Relaxed structures from a DFT study of C on N's site in AlN (P63mc)

They can include metastable forms and reference structures, such as a clean host or a free molecule. Learned potentials proposed many of the starting structures, and made any amorphous part.

A periodic cell (Al78CN77, charge +5), relaxed in r2SCAN:
156
Lattice="10.8748 2.6908 4.9791 6.2141 5.3816 -9.9581 -1.5535 8.0724 9.9581" pbc="T T T"
Al 7.986 6.154 -8.429
C 7.324 6.535 -6.586
N 10.868 6.269 -5.564
N 4.627 6.279 -5.547
N 7.744 6.292 -5.483
Al 12.453 7.169 -4.961
Al 4.672 4.451 -4.927
Al 9.519 7.278 -4.857
Al 5.951 7.325 -4.833
N 4.682 4.496 -3.06
N 12.427 7.168 -3.05
N 15.54 7.156 -3.073
N 7.768 9.842 -3.064
N 10.848 9.866 -3.085
N 13.961 9.873 -3.079
N 7.774 4.49 -3.033
N 6.214 7.177 -3.043
N 9.33 7.165 -3.033
Al 3.121 3.623 -2.497
Al 13.952 6.216 -2.471
Al 12.359 8.968 -2.485
Al 6.21 3.579 -2.443
Al 4.645 6.271 -2.429
Al 7.772 6.279 -2.435
Al 10.888 6.251 -2.42
Al 15.183 8.771 -2.352
Al 6.216 8.989 -2.43
Al 9.319 8.975 -2.443
N 3.127 3.646 -0.609
N 6.215 3.585 -0.562
N 4.671 6.293 -0.559
N 7.766 6.282 -0.563
N 13.998 6.283 -0.572
N 6.217 8.974 -0.557
N 9.331 8.955 -0.567
N 12.419 8.968 -0.595
N 4.62 11.613 -0.608
N 7.81 11.62 -0.611
N 10.886 11.647 -0.588
N 13.98 11.655 -0.578
N 10.881 6.262 -0.514
N 1.575 0.882 -0.382
Al 3.282 1.897 -0.124
Al 6.21 12.352 -0.12
Al 1.568 4.502 -0.005
Al 4.686 4.517 0.028
Al 7.755 4.495 0.027
Al 3.109 7.177 0.024
Al 6.219 7.183 0.037
Al 9.313 7.176 0.029
Al 12.439 7.187 0.009
Al 4.64 9.824 0.025
Al 7.787 9.836 0.03
Al 10.868 9.866 0.023
Al 13.902 9.891 0.049
Al 9.347 12.541 -0.003
Al 12.417 12.557 0.014
Al 10.877 4.481 0.075
N 3.196 1.833 1.803
N 6.222 12.464 1.805
N 1.569 4.48 1.904
N 4.662 4.489 1.92
N 7.748 4.492 1.919
N 3.123 7.178 1.918
N 6.221 7.178 1.922
N 9.311 7.186 1.92
N 12.454 7.205 1.902
N 4.656 9.859 1.919
N 7.774 9.862 1.921
N 10.877 9.865 1.917
N 13.992 9.863 1.921
N 12.425 12.542 1.911
N 15.537 12.533 1.912
N 9.315 12.561 1.898
N 10.894 4.472 2.138
Al 9.222 3.519 2.452
Al 3.132 3.596 2.492
Al 6.203 3.581 2.506
Al 1.587 6.327 2.506
Al 4.675 6.286 2.503
Al 7.762 6.286 2.511
Al 10.887 6.395 2.454
Al 3.11 8.962 2.509
Al 6.22 8.965 2.503
Al 9.324 8.98 2.513
Al 12.428 8.994 2.521
Al 4.666 11.629 2.494
Al 7.799 11.635 2.496
Al 10.873 11.654 2.506
Al 13.97 11.655 2.521
Al 9.363 14.336 2.492
Al 12.421 14.319 2.508
Al 10.842 4.499 4.243
N -0.018 3.611 4.41
N 3.104 3.574 4.388
N 6.209 3.579 4.41
N 9.294 3.556 4.385
N 1.554 6.26 4.405
N 4.665 6.284 4.396
N 7.777 6.272 4.41
N 10.886 6.31 4.387
N 3.105 8.968 4.408
N 6.222 8.975 4.401
N 9.328 8.968 4.415
N 12.43 8.973 4.416
N 13.97 11.648 4.409
N 4.669 11.669 4.389
N 7.768 11.67 4.394
N 10.861 11.657 4.408
N 12.426 14.333 4.412
Al 1.587 4.492 5.028
Al 4.674 4.511 4.98
Al 7.756 4.488 4.973
Al 3.118 7.173 4.983
Al 6.218 7.179 4.986
Al 9.312 7.18 4.976
Al 4.663 9.84 4.983
Al 7.778 9.848 4.992
Al 1.57 9.867 5
Al 10.878 9.87 5.001
Al 9.33 12.546 5.017
Al 12.419 12.535 4.999
Al 13.973 15.22 4.973
Al 6.222 12.334 5.103
N 0.009 7.141 6.929
N 3.116 7.17 6.873
N 6.216 7.177 6.884
N 9.302 7.186 6.885
N 1.582 9.875 6.928
N 4.677 9.883 6.873
N 7.757 9.895 6.895
N 10.877 9.857 6.914
N 12.419 12.528 6.906
N 9.323 12.552 6.919
Al 0.091 8.915 7.406
Al 1.598 6.248 7.461
Al 4.666 6.279 7.475
Al 7.744 6.289 7.49
Al 3.16 8.953 7.45
Al 6.214 8.97 7.474
Al 9.291 9.025 7.483
Al 7.785 11.667 7.538
Al 10.869 11.65 7.518
Al 10.869 6.676 7.605
N 3.164 8.95 9.341
N 6.227 8.961 9.369
N 9.324 8.975 9.382
N 7.777 11.669 9.446
N 10.871 11.659 9.452
Al 9.256 7.217 10
Al 10.882 9.848 9.978
Al 4.701 9.862 9.975
Al 7.757 9.856 9.969
N 7.759 9.831 11.86
N 4.675 9.862 11.873
Al 9.296 8.936 12.442

A periodic cell (Al32CN31, charge +4, atomic moments summing to 0.6 μB), relaxed in r2SCAN:
64
Lattice="7.7677 2.6908 -4.9791 -1.5535 8.0724 -4.9791 7.7677 2.6908 4.9791" pbc="T T T"
N 7.786 9.748 -8.168
N 4.686 9.895 -8.058
Al 6.219 8.973 -7.465
Al 7.718 4.513 -5.679
N 4.662 6.278 -5.558
N 7.761 6.321 -5.582
N 3.141 8.961 -5.623
N 6.217 8.981 -5.567
N 9.303 8.986 -5.571
N 10.85 11.667 -5.571
Al 4.661 4.503 -4.977
Al 3.112 7.173 -4.995
Al 6.199 7.166 -4.977
Al 9.309 7.175 -4.984
Al 4.661 9.831 -4.955
Al 7.758 9.765 -4.951
Al 10.864 9.873 -4.992
Al 12.423 12.568 -4.984
Al 9.552 3.454 -3.388
N 10.985 4.528 -3.188
N 1.57 4.5 -3.087
N 4.685 4.486 -3.074
N 9.309 7.139 -3.079
N 3.106 7.176 -3.095
N 6.225 7.153 -3.074
N 12.396 7.194 -3.072
N 4.655 9.845 -3.087
N 7.77 9.874 -3.073
N 10.885 9.86 -3.108
N 13.949 9.886 -3.072
Al 3.091 3.615 -2.507
Al -0.006 3.726 -2.503
Al 1.584 6.275 -2.49
Al 4.65 6.285 -2.486
Al 10.874 6.273 -2.486
Al 3.125 8.944 -2.49
Al 6.183 8.969 -2.507
Al 9.366 8.968 -2.519
Al 12.419 8.975 -2.468
Al 10.898 11.621 -2.519
Al 5.996 3.466 -2.316
Al 7.764 6.526 -2.316
C 8.65 3.978 -1.746
N 3.092 3.636 -0.632
N 9.117 3.705 -0.581
N 4.637 6.292 -0.6
N 10.866 6.271 -0.588
N 13.941 6.263 -0.603
N 9.345 8.944 -0.644
N 6.165 8.959 -0.633
N 6.161 3.601 -0.478
N 7.729 6.319 -0.478
N 1.563 0.891 -0.391
Al 3.255 1.893 -0.105
Al 7.756 9.688 -0.106
Al 4.586 4.543 0.032
Al 10.957 4.544 0.029
Al 6.126 7.212 0.032
Al 9.352 7.193 0.024
Al 7.57 4.599 0.216
N 10.869 4.479 1.907
N 7.758 4.49 2.133
Al 6.092 3.524 2.476
Al 9.39 3.548 2.496

A periodic cell (Al78CN77, charge +4, atomic moments summing to 0.6 μB), relaxed in r2SCAN:
156
Lattice="10.8748 2.6908 4.9791 6.2141 5.3816 -9.9581 -1.5535 8.0724 9.9581" pbc="T T T"
Al 8.022 6.137 -8.384
C 7.125 6.653 -6.751
N 10.857 6.276 -5.578
N 7.595 6.382 -5.591
N 4.595 6.283 -5.504
Al 12.431 7.174 -4.968
Al 4.662 4.464 -4.933
Al 9.421 7.233 -4.934
Al 6.014 7.292 -4.855
N 4.678 4.499 -3.064
N 7.773 4.512 -3.08
N 9.311 7.162 -3.08
N 12.422 7.171 -3.06
N 15.55 7.181 -3.071
N 7.771 9.847 -3.068
N 10.862 9.865 -3.09
N 13.99 9.87 -3.072
N 6.194 7.193 -3.031
Al 3.12 3.626 -2.504
Al 6.218 3.592 -2.472
Al 13.961 6.242 -2.476
Al 7.754 6.292 -2.454
Al 9.322 8.967 -2.471
Al 12.384 8.969 -2.486
Al 4.641 6.283 -2.44
Al 10.874 6.262 -2.45
Al 6.209 8.993 -2.443
Al 15.286 8.828 -2.339
N 3.121 3.648 -0.618
N 6.219 3.592 -0.583
N 4.663 6.297 -0.563
N 7.763 6.287 -0.576
N 13.991 6.284 -0.576
N 6.213 8.982 -0.563
N 9.331 8.953 -0.587
N 12.415 8.973 -0.596
N 4.614 11.626 -0.613
N 7.814 11.623 -0.625
N 10.886 11.65 -0.595
N 13.976 11.662 -0.575
N 10.875 6.266 -0.534
N 1.587 0.88 -0.387
Al 3.283 1.896 -0.127
Al 6.213 12.359 -0.121
Al 1.562 4.5 -0.001
Al 4.684 4.518 0.013
Al 7.755 4.502 0.014
Al 3.102 7.178 0.021
Al 6.214 7.188 0.023
Al 9.311 7.178 0.017
Al 12.434 7.19 -0.002
Al 4.638 9.835 0.018
Al 7.788 9.838 0.013
Al 10.865 9.866 0.013
Al 9.347 12.547 -0.016
Al 12.417 12.562 0.01
Al 10.875 4.485 0.059
Al 13.904 9.893 0.055
N 3.238 1.839 1.775
N 6.239 12.432 1.779
N 1.558 4.462 1.908
N 4.665 4.493 1.908
N 7.751 4.497 1.907
N 3.113 7.175 1.917
N 6.22 7.179 1.914
N 9.312 7.184 1.91
N 12.448 7.204 1.892
N 4.652 9.86 1.913
N 7.78 9.853 1.908
N 10.872 9.866 1.911
N 13.975 9.872 1.931
N 15.525 12.548 1.92
N 9.321 12.561 1.886
N 12.423 12.551 1.908
N 10.898 4.472 2.129
Al 9.227 3.529 2.449
Al 3.136 3.589 2.479
Al 6.206 3.586 2.498
Al 1.574 6.309 2.504
Al 4.672 6.286 2.496
Al 7.762 6.288 2.504
Al 10.886 6.39 2.452
Al 3.106 8.965 2.503
Al 6.219 8.968 2.493
Al 9.324 8.976 2.509
Al 12.423 8.992 2.518
Al 4.673 11.638 2.48
Al 7.803 11.629 2.481
Al 10.874 11.656 2.498
Al 13.966 11.662 2.521
Al 9.373 14.34 2.479
Al 12.426 14.33 2.504
Al 10.854 4.496 4.261
N 3.096 3.575 4.375
N 6.213 3.584 4.402
N 9.298 3.565 4.377
N 1.556 6.27 4.402
N 4.668 6.28 4.39
N 7.779 6.274 4.405
N 10.885 6.309 4.38
N 3.109 8.976 4.403
N 6.223 8.977 4.391
N 9.323 8.971 4.412
N 12.421 8.973 4.416
N 4.665 11.684 4.375
N 7.761 11.682 4.379
N 10.86 11.663 4.4
N 13.963 11.653 4.411
N 12.419 14.344 4.409
N -0.032 3.642 4.453
Al 1.578 4.498 5.022
Al 4.667 4.499 4.974
Al 7.761 4.489 4.978
Al 3.122 7.177 4.972
Al 6.219 7.181 4.979
Al 9.316 7.18 4.983
Al 1.57 9.871 4.99
Al 4.67 9.861 4.97
Al 7.77 9.865 4.986
Al 10.872 9.876 4.999
Al 6.214 12.447 5.026
Al 12.415 12.546 4.997
Al 9.324 12.555 5
Al 13.969 15.233 4.977
N 0.012 7.147 6.921
N 3.123 7.173 6.864
N 6.224 7.177 6.878
N 9.323 7.168 6.893
N 1.583 9.877 6.917
N 4.683 9.889 6.861
N 7.766 9.891 6.888
N 10.877 9.865 6.909
N 12.419 12.544 6.903
N 9.323 12.558 6.902
Al 0.097 8.917 7.414
Al 3.166 8.959 7.437
Al 1.602 6.251 7.451
Al 4.671 6.277 7.467
Al 7.753 6.287 7.494
Al 6.219 8.973 7.464
Al 9.304 9.01 7.481
Al 7.777 11.676 7.505
Al 10.868 11.659 7.509
Al 10.876 6.564 7.618
N 3.17 8.954 9.324
N 6.228 8.966 9.36
N 9.32 8.982 9.38
N 7.774 11.677 9.422
N 10.869 11.664 9.441
Al 9.26 7.22 10.006
Al 4.701 9.87 9.961
Al 7.758 9.866 9.955
Al 10.88 9.853 9.971
N 7.76 9.844 11.849
N 4.687 9.868 11.861
Al 9.295 8.948 12.439

A periodic cell (Al32CN31, charge +5), relaxed in HSE06:
64
Lattice="7.7677 2.6908 -4.9791 -1.5535 8.0724 -4.9791 7.7677 2.6908 4.9791" pbc="T T T"
N 7.762 9.793 -8.163
N 4.675 9.889 -8.07
Al 6.211 8.979 -7.471
Al 7.708 4.519 -5.677
N 4.652 6.284 -5.572
N 7.758 6.322 -5.581
N 3.149 8.965 -5.62
N 6.219 8.974 -5.572
N 9.31 8.974 -5.577
N 10.865 11.668 -5.577
Al 4.657 4.521 -4.99
Al 3.108 7.175 -4.989
Al 6.181 7.16 -4.99
Al 9.319 7.165 -4.992
Al 4.671 9.831 -4.961
Al 10.866 9.871 -5
Al 12.436 12.564 -4.992
Al 7.768 9.642 -4.884
Al 9.511 3.478 -3.449
N 10.935 4.526 -3.184
N 1.546 4.514 -3.097
N 4.649 4.497 -3.092
N 3.091 7.185 -3.095
N 6.197 7.179 -3.092
N 9.308 7.152 -3.09
N 12.394 7.19 -3.086
N 4.631 9.859 -3.097
N 10.888 9.859 -3.116
N 13.952 9.888 -3.086
N 7.768 9.852 -3.039
Al 3.058 3.636 -2.508
Al -0.012 3.74 -2.496
Al 1.566 6.293 -2.499
Al 4.636 6.293 -2.491
Al 10.865 6.276 -2.492
Al 3.101 8.951 -2.499
Al 6.148 8.988 -2.508
Al 9.388 8.971 -2.511
Al 12.421 8.974 -2.481
Al 10.906 11.602 -2.511
Al 5.883 3.423 -2.337
Al 7.745 6.648 -2.337
C 8.858 3.855 -1.56
N 3.101 3.635 -0.638
N 4.641 6.29 -0.607
N 10.873 6.271 -0.593
N 13.939 6.265 -0.601
N 9.346 8.934 -0.641
N 6.17 8.951 -0.638
N 6.193 3.608 -0.535
N 9.263 3.621 -0.462
N 7.74 6.287 -0.535
N 1.553 0.897 -0.404
Al 3.261 1.895 -0.119
Al 7.757 9.682 -0.119
Al 4.586 4.547 0.021
Al 6.123 7.209 0.021
Al 9.357 7.184 0.018
Al 11.07 4.597 0.095
Al 7.494 4.643 0.244
N 10.887 4.491 1.941
N 7.759 4.49 2.116
Al 6.076 3.523 2.484
Al 9.397 3.544 2.483

A periodic cell (Al32CN31, charge +4, net moment 1 μB), relaxed in HSE06:
64
Lattice="7.7677 2.6908 -4.9791 -1.5535 8.0724 -4.9791 7.7677 2.6908 4.9791" pbc="T T T"
N 7.786 9.748 -8.174
N 4.686 9.905 -8.06
Al 6.22 8.98 -7.466
Al 7.718 4.514 -5.672
N 4.66 6.279 -5.557
N 7.758 6.322 -5.584
N 3.148 8.962 -5.628
N 6.221 8.981 -5.567
N 9.305 8.982 -5.572
N 10.856 11.668 -5.572
Al 4.659 4.504 -4.98
Al 3.11 7.174 -4.995
Al 6.197 7.167 -4.98
Al 9.308 7.171 -4.987
Al 4.666 9.832 -4.955
Al 10.865 9.872 -4.996
Al 12.426 12.571 -4.987
Al 7.764 9.753 -4.943
Al 9.551 3.455 -3.38
N 10.986 4.527 -3.195
N 1.566 4.5 -3.089
N 4.679 4.487 -3.076
N 9.301 7.134 -3.081
N 3.104 7.177 -3.095
N 6.222 7.158 -3.076
N 12.389 7.195 -3.07
N 4.653 9.848 -3.089
N 7.773 9.868 -3.068
N 10.885 9.86 -3.11
N 13.945 9.891 -3.07
Al 3.083 3.616 -2.511
Al -0.01 3.729 -2.505
Al 1.581 6.275 -2.494
Al 4.648 6.286 -2.486
Al 10.868 6.269 -2.487
Al 3.124 8.947 -2.494
Al 6.178 8.975 -2.511
Al 9.372 8.964 -2.524
Al 12.419 8.975 -2.468
Al 10.905 11.619 -2.524
Al 5.974 3.464 -2.315
Al 7.755 6.546 -2.314
C 8.677 3.962 -1.709
N 3.093 3.635 -0.635
N 9.129 3.699 -0.551
N 4.639 6.291 -0.6
N 10.868 6.266 -0.588
N 13.94 6.265 -0.605
N 9.348 8.938 -0.649
N 6.166 8.958 -0.636
N 6.158 3.602 -0.484
N 7.727 6.32 -0.483
N 1.562 0.892 -0.39
Al 3.258 1.891 -0.109
Al 7.759 9.686 -0.11
Al 4.584 4.543 0.034
Al 10.972 4.545 0.037
Al 6.125 7.212 0.034
Al 9.353 7.188 0.024
Al 7.566 4.601 0.214
N 10.876 4.479 1.911
N 7.757 4.491 2.138
Al 6.086 3.526 2.474
Al 9.393 3.546 2.488

A periodic cell (Al32CN31, charge +3), relaxed in HSE06:
64
Lattice="7.7677 2.6908 -4.9791 -1.5535 8.0724 -4.9791 7.7677 2.6908 4.9791" pbc="T T T"
N 7.742 9.878 -8.078
N 4.612 9.786 -7.922
Al 6.215 8.95 -7.435
N 7.809 6.394 -5.65
N 6.244 8.95 -5.559
N 9.345 9.013 -5.583
N 4.69 6.243 -5.535
N 3.117 8.938 -5.547
N 10.923 11.722 -5.546
Al 8.028 4.629 -5.402
Al 3.109 7.157 -4.961
Al 6.23 7.167 -4.985
Al 9.341 7.235 -4.986
Al 4.678 9.753 -4.992
Al 7.779 9.849 -4.984
Al 10.88 9.904 -4.964
N 6.536 3.778 -4.781
Al 4.608 4.532 -4.808
Al 12.451 12.496 -4.811
C 7.201 4.169 -3.63
N 1.534 4.505 -3.12
N 10.896 4.5 -3.071
N 3.103 7.199 -3.067
N 6.204 7.156 -3.082
N 9.334 7.16 -3.085
N 12.411 7.194 -3.085
N 4.677 9.848 -3.086
N 7.772 9.836 -3.097
N 10.872 9.836 -3.072
N 13.961 9.876 -3.098
N 4.548 4.49 -2.939
Al 9.506 3.495 -2.461
Al 3.012 3.568 -2.461
Al 1.57 6.279 -2.499
Al 10.898 6.285 -2.467
Al 7.771 6.456 -2.472
Al 3.143 8.98 -2.465
Al 6.215 8.988 -2.474
Al 9.335 8.967 -2.487
Al 12.432 8.968 -2.466
Al 4.628 6.299 -2.449
Al 10.828 11.589 -2.449
Al 5.958 3.45 -2.287
N 1.68 0.869 -0.667
N 3.079 3.579 -0.572
N 9.33 3.606 -0.622
N 4.657 6.32 -0.575
N 7.777 6.27 -0.632
N 10.936 6.293 -0.573
N 6.206 9.008 -0.572
N 9.33 8.959 -0.596
N 6.203 3.584 -0.388
Al 3.163 1.795 0.008
Al 7.834 4.523 -0.017
Al 10.914 4.511 0.009
Al 4.564 4.556 -0.012
Al 6.202 7.194 -0.001
Al 9.353 7.187 -0.017
Al 7.79 9.867 -0.021
Al 6.212 3.591 1.859
N 7.806 4.505 1.943
N 10.887 4.482 1.885
Al 9.388 3.538 2.427
Al 7.755 6.359 2.423

A periodic cell (Al32CN31, charge +2, net moment 1 μB), relaxed in HSE06:
64
Lattice="7.7677 2.6908 -4.9791 -1.5535 8.0724 -4.9791 7.7677 2.6908 4.9791" pbc="T T T"
N 7.754 9.851 -8.081
N 4.616 9.781 -7.898
Al 6.221 8.942 -7.44
N 7.806 6.38 -5.652
N 6.25 8.95 -5.562
N 9.351 9.013 -5.578
N 4.691 6.25 -5.538
N 3.102 8.933 -5.549
N 10.947 11.743 -5.539
Al 8.003 4.613 -5.325
Al 3.109 7.151 -4.963
Al 6.23 7.169 -4.981
Al 9.335 7.23 -4.981
Al 4.672 9.747 -5.009
Al 7.782 9.866 -4.997
Al 10.886 9.921 -4.96
Al 4.687 4.532 -4.79
Al 12.49 12.561 -4.793
N 6.54 3.776 -4.673
C 7.392 4.27 -3.437
N 1.536 4.501 -3.127
N 10.865 4.488 -3.071
N 9.308 7.142 -3.084
N 3.099 7.199 -3.067
N 6.188 7.179 -3.084
N 12.397 7.192 -3.099
N 4.663 9.845 -3.096
N 7.766 9.843 -3.103
N 10.863 9.831 -3.069
N 13.962 9.866 -3.103
N 4.556 4.496 -2.915
Al 9.356 3.535 -2.543
Al 3.021 3.568 -2.47
Al 1.565 6.282 -2.498
Al 7.729 6.322 -2.543
Al 10.884 6.278 -2.47
Al 9.317 8.947 -2.494
Al 3.118 8.985 -2.462
Al 6.211 8.985 -2.476
Al 12.428 8.963 -2.468
Al 10.825 11.592 -2.455
Al 4.63 6.308 -2.449
Al 6.016 3.479 -2.313
N 1.667 0.868 -0.668
N 9.33 3.607 -0.651
N 7.78 6.266 -0.654
N 3.07 3.576 -0.579
N 4.656 6.328 -0.574
N 10.969 6.304 -0.569
N 6.211 9.005 -0.575
N 9.331 8.956 -0.601
N 6.198 3.58 -0.372
Al 3.151 1.794 0.012
Al 7.841 4.523 -0.036
Al 10.912 4.511 -0.012
Al 4.557 4.555 -0.033
Al 6.216 7.192 -0.014
Al 9.358 7.177 -0.034
Al 7.789 9.859 -0.02
Al 6.201 3.589 1.831
N 7.797 4.501 1.923
N 10.881 4.481 1.876
Al 9.375 3.545 2.427
Al 7.757 6.344 2.422

A periodic cell (Al32CN31, charge +1, net moment 2 μB), relaxed in HSE06:
64
Lattice="7.7677 2.6908 -4.9791 -1.5535 8.0724 -4.9791 7.7677 2.6908 4.9791" pbc="T T T"
N 7.796 9.83 -8.057
N 4.666 9.883 -8.054
Al 3.104 8.961 -7.46
Al 6.226 8.98 -7.458
N 4.661 6.28 -5.561
N 7.764 6.286 -5.564
N 3.117 8.969 -5.568
N 6.22 8.973 -5.564
N 9.327 8.961 -5.561
N 10.887 11.662 -5.561
Al 7.778 4.48 -5.149
Al 4.648 4.494 -4.977
Al 0.011 7.162 -4.973
Al 3.108 7.177 -4.973
Al 6.201 7.184 -4.977
Al 9.325 7.174 -4.976
Al 4.667 9.86 -4.975
Al 7.775 9.852 -4.969
Al 10.873 9.869 -4.977
Al 12.433 12.558 -4.976
N 1.543 4.474 -3.078
N 4.611 4.499 -3.078
N 10.924 4.481 -3.078
N 3.104 7.179 -3.075
N 6.179 7.213 -3.078
N 9.311 7.166 -3.074
N 12.416 7.182 -3.068
N 4.667 9.883 -3.079
N 7.772 9.862 -3.07
N 10.878 9.867 -3.078
N 13.972 9.877 -3.068
C 7.826 4.451 -3.025
Al 9.46 3.511 -2.46
Al 3.079 3.582 -2.478
Al 1.573 6.255 -2.481
Al 4.644 6.289 -2.479
Al 10.873 6.266 -2.479
Al 3.139 8.966 -2.481
Al 6.207 8.999 -2.478
Al 9.329 8.979 -2.481
Al 12.425 8.973 -2.479
Al 6.072 3.567 -2.448
Al 7.718 6.415 -2.447
N 1.574 0.887 -0.594
N 3.107 3.585 -0.579
N 6.21 3.596 -0.577
N 9.341 3.579 -0.569
N 4.659 6.281 -0.583
N 7.76 6.28 -0.578
N 10.875 6.274 -0.585
N 13.974 6.28 -0.586
N 6.218 8.974 -0.579
N 9.328 8.963 -0.589
Al 3.125 1.794 0.006
Al 4.646 4.499 0.017
Al 7.779 4.48 -0.001
Al 10.893 4.488 0.011
Al 6.196 7.184 0.017
Al 9.332 7.176 0.005
N 7.769 4.486 1.911
N 10.882 4.485 1.909
Al 6.201 3.595 2.473
Al 9.335 3.581 2.471
Al 7.756 6.289 2.473

A periodic cell (Al32CN31, net moment 1 μB), relaxed in HSE06:
64
Lattice="7.7677 2.6908 -4.9791 -1.5535 8.0724 -4.9791 7.7677 2.6908 4.9791" pbc="T T T"
N 4.642 9.832 -8.059
N 7.791 9.835 -8.054
Al 6.218 8.972 -7.468
N 4.662 6.279 -5.563
N 7.766 6.293 -5.564
N 3.111 8.966 -5.562
N 6.217 8.978 -5.568
N 9.327 8.971 -5.565
N 10.878 11.658 -5.564
Al 4.647 4.487 -4.976
Al 7.752 4.496 -5.034
Al 0.005 7.169 -4.968
Al 3.109 7.176 -4.969
Al 6.206 7.189 -4.976
Al 9.329 7.184 -4.973
Al 4.663 9.867 -4.976
Al 7.773 9.863 -4.969
Al 10.878 9.866 -4.975
Al 12.427 12.549 -4.973
N 1.549 4.476 -3.076
N 4.622 4.483 -3.08
N 10.915 4.483 -3.075
N 3.113 7.174 -3.071
N 6.198 7.213 -3.08
N 9.343 7.212 -3.08
N 12.428 7.181 -3.074
N 4.667 9.877 -3.075
N 7.771 9.873 -3.066
N 10.877 9.867 -3.076
N 13.979 9.867 -3.075
C 7.777 4.481 -2.987
Al 6.147 3.543 -2.498
Al 9.394 3.547 -2.472
Al 3.092 3.582 -2.481
Al 1.568 6.264 -2.484
Al 4.668 6.276 -2.488
Al 10.875 6.277 -2.489
Al 7.774 6.362 -2.499
Al 3.128 8.967 -2.484
Al 6.213 8.988 -2.481
Al 9.331 8.985 -2.482
Al 12.428 8.972 -2.486
Al 10.868 11.646 -2.481
N 1.552 0.9 -0.571
N 3.107 3.586 -0.581
N 6.209 3.586 -0.586
N 9.336 3.581 -0.566
N 4.664 6.278 -0.587
N 7.768 6.286 -0.587
N 10.871 6.274 -0.589
N 13.971 6.276 -0.584
N 6.217 8.973 -0.581
N 9.328 8.97 -0.583
Al 3.116 1.796 0.012
Al 4.659 4.489 0.005
Al 7.771 4.484 -0.015
Al 10.882 4.485 0.01
Al 6.212 7.178 0.004
Al 9.323 7.176 0.003
N 7.765 4.488 1.903
N 10.872 4.481 1.913
Al 6.21 3.592 2.482
Al 9.318 3.591 2.488
Al 7.763 6.283 2.482

A periodic cell (Al32CN31, charge -1), relaxed in HSE06:
64
Lattice="7.7677 2.6908 -4.9791 -1.5535 8.0724 -4.9791 7.7677 2.6908 4.9791" pbc="T T T"
N 4.639 9.845 -8.05
N 7.795 9.841 -8.05
Al 3.102 8.965 -7.458
Al 6.217 8.984 -7.468
N 4.664 6.278 -5.557
N 7.766 6.29 -5.603
N 3.106 8.962 -5.559
N 6.217 8.973 -5.566
N 9.331 8.963 -5.56
N 10.887 11.658 -5.56
Al 4.668 4.478 -4.973
Al 7.767 4.487 -4.957
Al 0.005 7.19 -4.968
Al 3.112 7.175 -4.965
Al 6.225 7.175 -4.973
Al 9.308 7.167 -4.968
Al 4.658 9.861 -4.969
Al 7.775 9.861 -4.971
Al 10.879 9.866 -4.973
Al 12.431 12.575 -4.968
N 1.559 4.48 -3.074
N 4.629 4.477 -3.073
N 10.911 4.477 -3.071
N 3.118 7.17 -3.066
N 6.206 7.21 -3.073
N 9.33 7.208 -3.071
N 12.415 7.185 -3.072
N 4.668 9.867 -3.074
N 7.77 9.865 -3.073
N 10.874 9.869 -3.072
N 13.969 9.875 -3.072
C 7.769 4.486 -3.045
Al 3.099 3.582 -2.478
Al 6.21 3.584 -2.477
Al 9.331 3.584 -2.477
Al 1.567 6.266 -2.48
Al 4.68 6.269 -2.49
Al 7.77 6.287 -2.477
Al 10.863 6.272 -2.489
Al 3.126 8.966 -2.48
Al 6.217 8.982 -2.477
Al 9.325 8.979 -2.479
Al 12.426 8.972 -2.479
N 1.563 0.893 -0.622
N 3.098 3.582 -0.576
N 6.181 3.571 -0.556
N 9.353 3.571 -0.557
N 4.665 6.277 -0.585
N 7.768 6.317 -0.556
N 10.874 6.277 -0.587
N 13.972 6.277 -0.623
N 6.216 8.983 -0.576
N 9.329 8.977 -0.579
Al 7.766 4.487 -0.07
Al 3.098 1.786 0.011
Al 4.649 4.483 0.011
Al 10.885 4.484 0.007
Al 6.211 7.189 0.011
Al 9.326 7.183 0.009
N 7.764 4.489 1.862
N 10.879 4.486 1.905
Al 6.214 3.596 2.467
Al 9.314 3.594 2.468
Al 7.763 6.277 2.467

A periodic cell (Al32CN31, charge +3, net moment 2 μB), relaxed in HSE06:
64
Lattice="7.7677 2.6908 -4.9791 -1.5535 8.0724 -4.9791 7.7677 2.6908 4.9791" pbc="T T T"
N 7.761 9.848 -8.072
N 4.622 9.811 -7.903
Al 6.223 8.955 -7.433
N 7.794 6.374 -5.663
N 6.245 8.947 -5.56
N 9.35 8.996 -5.577
N 4.688 6.259 -5.538
N 3.098 8.947 -5.546
N 10.949 11.74 -5.537
Al 3.103 7.162 -4.964
Al 6.231 7.166 -4.974
Al 9.326 7.205 -4.98
Al 4.674 9.731 -4.99
Al 7.785 9.847 -4.997
Al 10.878 9.912 -4.961
Al 4.655 4.56 -4.794
Al 12.495 12.523 -4.798
N 6.616 3.821 -4.632
C 7.372 4.265 -3.536
N 1.552 4.506 -3.134
N 10.858 4.484 -3.061
N 9.303 7.128 -3.079
N 3.104 7.199 -3.069
N 6.189 7.182 -3.075
N 12.389 7.195 -3.092
N 4.662 9.845 -3.089
N 7.773 9.822 -3.111
N 10.866 9.836 -3.07
N 13.947 9.887 -3.111
N 4.58 4.49 -2.92
Al -0.015 3.734 -2.57
Al 9.39 3.509 -2.505
Al 3.023 3.57 -2.464
Al 1.576 6.284 -2.494
Al 10.879 6.273 -2.466
Al 7.725 6.351 -2.514
Al 9.327 8.938 -2.495
Al 3.119 8.98 -2.461
Al 6.212 8.986 -2.476
Al 12.425 8.97 -2.466
Al 4.631 6.316 -2.446
Al 10.835 11.591 -2.448
Al 5.973 3.458 -2.26
N 1.653 0.865 -0.676
Al 0.156 1.879 -0.75
N 3.076 3.573 -0.579
N 9.328 3.607 -0.615
N 4.655 6.329 -0.574
N 7.779 6.258 -0.624
N 10.973 6.306 -0.566
N 6.216 9.008 -0.577
N 9.331 8.959 -0.605
N 6.213 3.591 -0.347
Al 3.126 1.793 0.017
Al 7.852 4.527 0
Al 10.925 4.515 -0.007
Al 4.54 4.57 -0.017
Al 6.208 7.197 -0.016
Al 9.363 7.187 -0.036
Al 7.793 9.862 -0.014
Al 6.175 3.578 1.829
N 10.899 4.488 1.875
N 7.782 4.492 2.086
Al 9.444 3.499 2.416
